Computed properties of TaCr2S6 (C2/m)

TaCr2S6 was modelled from TaMn2S6 (C2/m) by replacing Mn by Cr.

We optimised the atoms and lattice with plane-wave r2SCAN+rVV10 in our DFT code, keeping the symmetry. We then ran the hybrid HSE06 (our DFT code) and r2SCAN-L (VASP) on the result. For comparison we relaxed it with rVV10 (our DFT code).

Computing times, on virtual CPUs of a shared Intel Xeon server
Method | k-points | One run
r2SCAN+rVV10 (our DFT code) | 9×4×9 | 2.9 min on 2 CPUs
rVV10 (our DFT code) | 9×4×9 | 1.7 min on 2 CPUs
r2SCAN-L (VASP) | 9×4×9 | not given
r2SCAN (our DFT code) | 9×4×9 | 2 min on 1 CPU
HSE06 (our DFT code) | 9×4×9 | 88 s on 12 CPUs
PBEsol+DMFT (w2dynamics) | 10×10×4 | not given
One run is the wall time to compute the 9-atom cell from scratch, at fixed geometry with those k-points, plus any analysis of its bands, orbitals and charges, which differs between methods. DMFT's k-points and times are for primitive cells, which can have fewer atoms, and one run covers its bands and all the iterations of its loop.

The formation energy's elemental references include the S8 molecule. HSE06 tends to make a metal's bands too wide and its moments too large, so a GGA is often nearer to measurement. r2SCAN-L is an orbital-free form of r2SCAN, which takes the density's Laplacian in place of the kinetic energy density. The density of states is a broadened average over interpolated bands, and can be 20% or more from the value at the Fermi level itself. Bulk TaCr2S6 was computed with parallel spins. At its relaxed geometry under rVV10, the lower of two antiparallel starts ends within 15 meV per magnetic atom, so the true order is left open.

{"space_group": "C2/m (No. 12)", "abc_angstrom": [12.644, 3.418, 8.029], "angles": [90, 105.7, 90], "sites": [["S", "4i", 0.1464, 0, 0.5224], ["S", "4i", 0.1953, 0, 0.1385], ["S", "4i", 0.4697, 0, 0.2012], ["Cr", "4i", 0.6652, 0, 0.3298], ["Ta", "2a", 0, 0, 0]]}

Property | r2SCAN+rVV10 | HSE06 | rVV10 | r2SCAN-L
Formation energy (eV/atom) | −1.039 | n/a | −0.873 | n/a
Spin moment per atom (μB) | 0.57 | 0.57 | 0.55 | 0.56
Volume per atom (Å³) | 18.56 | n/a | 18.88 | n/a
Bulk modulus (GPa) | n/a | n/a | 45 | n/a
Density of states within 0.4 eV of E_F (states/eV per atom) | 0.42 | 0.26 | 0.50 | 0.47
Shear modulus (GPa) | n/a | n/a | 27 | n/a

It has no band gap in r2SCAN+rVV10, and the states at the Fermi level are mainly S p and Cr d. It has none in HSE06 either. Dynamical mean-field theory (PBEsol+DMFT in w2dynamics; U = 4.5 eV and J = 0.7 eV on Cr d; a static U of 3 eV on S p) describes the paramagnet at 600 K. Such results depend on U and J, and some true Mott insulators stay metals. The paramagnet is a metal whose carriers scatter strongly off the large moments of Cr, so no mass enhancement is given. It has unscreened d moments of up to 2.8 μB.

At 0 K, r2SCAN+rVV10 finds it unstable, with imaginary vibration at the zone centre (down to 101i cm⁻¹).